Computed properties of Sc2CrPt9 (P4/mmm)

The starting structure is a calculated one from the Alexandria database (agm005840951).

VASP relaxed the cell in r2SCAN, with PBE PAW potentials (Sc_sv, Cr, Pt), a 450 eV cutoff, Gaussian smearing of 0.1 eV. A copy was also relaxed with PBEsol (VASP) and the machine-learned potential PET-OMat-S.

Computing times, on virtual CPUs of a shared Intel Xeon server
Method | k-points | One run
r2SCAN (VASP) | 8×8×3 | not given
r2SCAN (GPAW) | 8×8×3 | 9.5 min on 8 CPUs
PBEsol (VASP) | 8×8×3 | not given
LAK (VASP) | 8×8×3 | not given
PET-OMat-S | n/a | under 1 s on 1 CPU
PBEsol+DMFT (w2dynamics) | 10×10×4 | not given
One run is the wall time to compute the 12-atom cell from scratch, at fixed geometry with those k-points, plus any analysis of its bands, orbitals and charges, which differs between methods. DMFT's k-points and times are for primitive cells, which can have fewer atoms, and one run covers its bands and all the iterations of its loop.

r2SCAN tends to overstate a metal's moments. The density of states is a broadened average over interpolated bands, and can be 20% or more from the value at the Fermi level itself. The spins were started parallel, and another order may lie lower.

data_Sc2CrPt9
_symmetry_space_group_name_H-M 'P4/mmm'
_symmetry_Int_Tables_number 123
_cell_length_a 3.956
_cell_length_b 3.956
_cell_length_c 11.895
_cell_angle_alpha 90
_cell_angle_beta 90
_cell_angle_gamma 90
loop_
_atom_site_label
_atom_site_fract_x
_atom_site_fract_y
_atom_site_fract_z
Sc1 0 0 0.3311
Cr1 0 0 0
Pt1 0.5 0.5 0
Pt2 0 0.5 0.5
Pt3 0.5 0.5 0.3315
Pt4 0 0.5 0.1628

Property | r2SCAN | PBEsol | PET-OMat-S
Formation energy (eV/atom) | −0.846 | −0.768 | −0.775
Spin moment per atom (μB) | 0.24 | 0.18 | n/a
Volume per atom (Å³) | 15.51 | 15.09 | 15.70
Bulk modulus (GPa) | n/a | n/a | 194
Density of states within 0.4 eV of E_F (states/eV per atom) | 0.81 | 0.80 | n/a

It has no band gap in r2SCAN, and the states at the Fermi level are mainly Pt d. Dynamical mean-field theory (PBEsol+DMFT in w2dynamics; U = 4.5 eV and J = 0.7 eV on Cr d) describes the paramagnet at 600 K. Such results depend on U and J. The paramagnet is a metal whose carriers scatter off the localised d electrons of Cr, so no mass enhancement is given. It has unscreened d moments of up to 3.8 μB.

At 0 K, PET-OMat-S finds no imaginary vibration in a supercell of 48 atoms.